Crystal record: TaV2ReS8 (P2/m)

TaV2ReS8 was modelled from TaMo2ReS8 (P2/m; itself made from MoS2 by substitution) by replacing Mo by W, then replacing W by V.

r2SCAN+D3(BJ): meta-GGA DFT (VASP), gave the structure

Computing times, on virtual CPUs of a shared Intel Xeon server
Method | k-points | One run
r2SCAN+D3(BJ) (VASP) | 6×10×3 | 5.2 min on 4 CPUs
r2SCAN+rVV10 (VASP) | 6×10×3 | 11 min on 2 CPUs
One run is the wall time to compute the 12-atom cell from scratch, at fixed geometry with those k-points, plus any analysis of its bands, orbitals and charges, which differs between methods.

A machine-learned potential finds that this structure, once disturbed, distorts and gains at least 60 meV per atom. The formation energy's elemental references include the S8 molecule. The density of states is a broadened average over interpolated bands, and can be 20% or more from the value at the Fermi level itself.

Property | r2SCAN+D3(BJ)
Formation energy (eV/atom) | −0.938
Volume per atom (Å³) | 17.99
Density of states within 0.4 eV of E_F (states/eV per atom) | 0.56

It has no band gap in r2SCAN+D3(BJ), and the states at the Fermi level are mainly V d and S p.

The crystal is monoclinic (P2/m). Its primitive cell in fractional coordinates:
a, b, c = 5.599, 3.23, 12.088 Å; α, β, γ = 90°, 98.97°, 90°
S 0.1205 0 0.3782
S 0.3844 0 0.1235
S 0.1334 0.5 0.8724
S 0.3703 0.5 0.6241
S 0.6156 0 0.8765
S 0.8795 0 0.6218
S 0.6297 0.5 0.3759
S 0.8666 0.5 0.1276
V 0 0.5 0.5
V 0.5 0.5 0
Ta 0 0 0
Re 0.5 0 0.5